Relaxed structures: MoSi3C4

One point defect at a time was put into MoSi3C4: C vacancy (site 1 of 4); C vacancy (site 2 of 4). The perfect cell has 32 atoms. Its lattice was held, and the atoms relaxed.

MoSi3C4 (P1), relaxed in r2SCAN:
32
Lattice="5.2982 -4.5873 0.0546 4.3911 1.5291 5.4972 -0.9071 -6.1164 5.4426" pbc="T T T"
C 2.493 -1.529 1.282
Si 4.335 -4.587 1.748
C 4.686 -6.116 2.784
C 4.686 -3.058 2.784
Mo 1.425 -4.588 2.961
Mo 6.723 -3.059 3.016
Mo 1.425 -1.53 2.961
C 2.059 -6.117 4.235
C 2.059 -3.059 4.235
C 7.357 -4.588 4.289
Si 3.909 -6.116 4.532
Si 3.909 -3.058 4.532
Si 3.909 0 4.532
C 4.441 -7.645 5.537
C -0.857 -6.116 5.483
C 4.441 -4.587 5.537
C 4.441 -1.529 5.537
Si 6.329 -7.645 5.849
Si 1.03 -6.116 5.795
Si 6.329 -4.587 5.849
Si 6.329 -1.529 5.849
C 1.586 -4.587 6.725
C 6.884 -6.116 6.78
C 6.884 -3.058 6.78
Si 3.428 -7.645 7.19
Si 3.428 -4.587 7.19
Si 3.428 -1.529 7.19
C 3.779 -6.116 8.227
C 3.779 -3.058 8.227
Mo 5.816 -6.117 8.458
C 6.45 -7.646 9.732
Si 8.3 -7.645 10.029

MoSi3C4 (P1), relaxed in PBEsol:
32
Lattice="5.2804 -4.5962 0.0555 4.3775 1.5321 5.4811 -0.9029 -6.1283 5.4256" pbc="T T T"
C 2.47 -1.532 1.289
Si 4.325 -4.596 1.734
C 4.693 -6.128 2.765
C 4.693 -3.064 2.765
Mo 1.442 -4.597 2.995
Mo 1.442 -1.533 2.995
Mo 6.723 -3.065 3.051
C 2.041 -6.128 4.21
C 2.041 -3.064 4.21
C 7.322 -4.596 4.265
Si 3.91 -6.128 4.5
Si 3.91 -3.064 4.5
Si 3.91 0 4.5
C 4.415 -7.66 5.506
C -0.866 -6.128 5.451
C 4.415 -4.596 5.506
C 4.415 -1.532 5.506
Si 6.285 -7.66 5.847
Si 1.005 -6.128 5.791
Si 6.285 -4.596 5.847
Si 6.285 -1.532 5.847
C 1.567 -4.596 6.714
C 6.848 -6.128 6.77
C 6.848 -3.064 6.77
Si 3.422 -7.66 7.16
Si 3.422 -4.596 7.16
Si 3.422 -1.532 7.16
C 3.79 -6.128 8.19
C 3.79 -3.064 8.19
Mo 5.82 -6.129 8.476
C 6.419 -7.66 9.691
Si 8.288 -7.66 9.981

A neutral C vacancy (site 1 of 4) in MoSi3C4 (P1), 32-atom cell, relaxed in r2SCAN (doubtful: the cells may differ in a second way, such as a distortion that only some of them made, so their differences needn't come from the stated change):
31
Lattice="5.2982 -4.5873 0.0546 4.3911 1.5291 5.4972 -0.9071 -6.1164 5.4426" pbc="T T T"
C 2.57 -1.624 1.296
Si 4.291 -4.588 1.991
C 4.572 -6.168 2.885
Mo 6.647 -3.367 2.91
C 4.645 -3.018 2.872
Mo 1.339 -1.275 2.871
Mo 1.486 -4.774 2.968
C 2.003 -3.056 4.144
C 7.38 -4.589 4.328
C 2.002 -6.13 4.389
Si 3.84 -2.995 4.549
Si 3.928 0.136 4.46
Si 3.886 -6.17 4.626
C 4.459 -4.567 5.531
C 4.44 -7.775 5.555
C 4.456 -1.416 5.551
Si 6.35 -7.668 5.78
Si 6.381 -1.529 5.764
Si 6.353 -4.589 5.856
Si 1.161 -6.13 6.041
C 1.669 -4.514 6.722
C 6.954 -3.052 6.721
C 6.873 -6.138 6.757
Si 3.451 -7.681 7.203
Si 3.466 -4.554 7.165
Si 3.406 -1.506 7.171
C 3.807 -6.099 8.176
C 3.851 -3.036 8.177
Mo 5.831 -5.912 8.468
C 6.377 -7.645 9.583
Si 8.213 -7.719 9.877

A neutral C vacancy (site 1 of 4) in MoSi3C4 (P1), 32-atom cell, relaxed in PBEsol (doubtful: the cells may differ in a second way, such as a distortion that only some of them made, so their differences needn't come from the stated change):
31
Lattice="5.2804 -4.5962 0.0555 4.3775 1.5321 5.4811 -0.9029 -6.1283 5.4256" pbc="T T T"
C 2.532 -1.564 1.24
Si 4.221 -4.593 1.961
C 4.658 -6.173 2.838
C 4.636 -3.016 2.837
Mo 6.648 -3.3 2.885
Mo 1.393 -1.248 2.886
Mo 1.49 -4.591 3.113
C 2.064 -6.199 4.136
C 2.007 -2.94 4.135
C 7.36 -4.525 4.345
Si 3.918 -6.177 4.542
Si 3.864 -2.996 4.522
Si 3.932 0.117 4.475
C 4.423 -7.764 5.523
C 4.431 -4.584 5.491
C 4.422 -1.438 5.536
Si 6.314 -7.66 5.798
Si 1.001 -6.143 5.841
Si 6.311 -1.542 5.821
Si 6.301 -4.585 5.868
C 1.648 -4.578 6.636
C 6.84 -6.134 6.79
C 6.811 -3.051 6.813
Si 3.461 -4.585 7.129
Si 3.426 -7.677 7.158
Si 3.421 -1.521 7.171
C 3.818 -6.119 8.167
C 3.841 -3.068 8.162
Mo 5.831 -6.221 8.522
C 6.381 -7.778 9.637
Si 8.259 -7.765 9.91

A neutral C vacancy (site 2 of 4) in MoSi3C4 (P1), 32-atom cell, relaxed in r2SCAN (doubtful: the cells may differ in a second way, such as a distortion that only some of them made, so their differences needn't come from the stated change):
31
Lattice="5.2982 -4.5873 0.0546 4.3911 1.5291 5.4972 -0.9071 -6.1164 5.4426" pbc="T T T"
C 5.344 -4.554 0.142
C 2.554 -1.496 1.417
Si 4.308 -4.593 1.761
C 4.718 -6.128 2.757
C 4.712 -3.069 2.755
Mo 1.495 -1.484 3.082
C 7.525 -4.515 4.146
C 2.026 -3.118 4.131
C 2.025 -6.16 4.304
Si 3.914 -6.131 4.478
Si 3.907 -3.047 4.47
Si 4.105 -0.002 4.541
C 4.454 -4.57 5.408
C 4.453 -7.674 5.45
C 4.419 -1.557 5.591
Si 6.338 -7.664 5.82
Si 6.33 -4.59 5.825
Si 1.034 -6.112 5.87
Si 6.313 -1.527 5.942
C 6.789 -6.132 6.732
C 1.666 -4.596 6.797
C 6.853 -3.087 6.817
Si 3.655 -7.587 7.197
Si 3.611 -4.64 7.152
Si 3.337 -1.52 7.177
C 3.708 -3.018 8.229
Mo 5.431 -6.016 8.412
Mo 5.832 -9.017 8.496
Mo 5.663 -3.359 8.48
C 6.353 -7.591 9.792
Si 8.234 -7.651 10.021

A neutral C vacancy (site 2 of 4) in MoSi3C4 (P1), 32-atom cell, relaxed in PBEsol (doubtful: the cells may differ in a second way, such as a distortion that only some of them made, so their differences needn't come from the stated change):
31
Lattice="5.2804 -4.5962 0.0555 4.3775 1.5321 5.4811 -0.9029 -6.1283 5.4256" pbc="T T T"
C 5.327 -4.573 0.137
C 2.553 -1.497 1.443
Si 4.297 -4.612 1.747
C 4.709 -6.143 2.746
C 4.702 -3.088 2.745
Mo 1.291 -4.872 2.99
Mo 1.48 -1.495 3.104
C 7.484 -4.497 4.111
C 2.032 -3.148 4.085
C 2.007 -6.198 4.275
Si 3.898 -6.147 4.464
Si 3.904 -3.051 4.463
Si 4.085 0.001 4.506
C 4.44 -7.691 5.432
C 4.437 -4.581 5.395
C 4.399 -1.553 5.57
Si 6.314 -7.684 5.809
Si 6.313 -4.59 5.772
Si 1.031 -6.123 5.864
Si 6.285 -1.517 5.946
C 6.755 -6.129 6.714
C 1.665 -4.604 6.783
C 6.826 -3.092 6.806
Si 3.607 -4.663 7.14
Si 3.642 -7.595 7.171
Si 3.324 -1.525 7.159
C 3.709 -3.035 8.2
Mo 5.436 -6.099 8.39
Mo 5.78 -8.967 8.47
C 6.34 -7.574 9.774
Si 8.221 -7.673 9.993
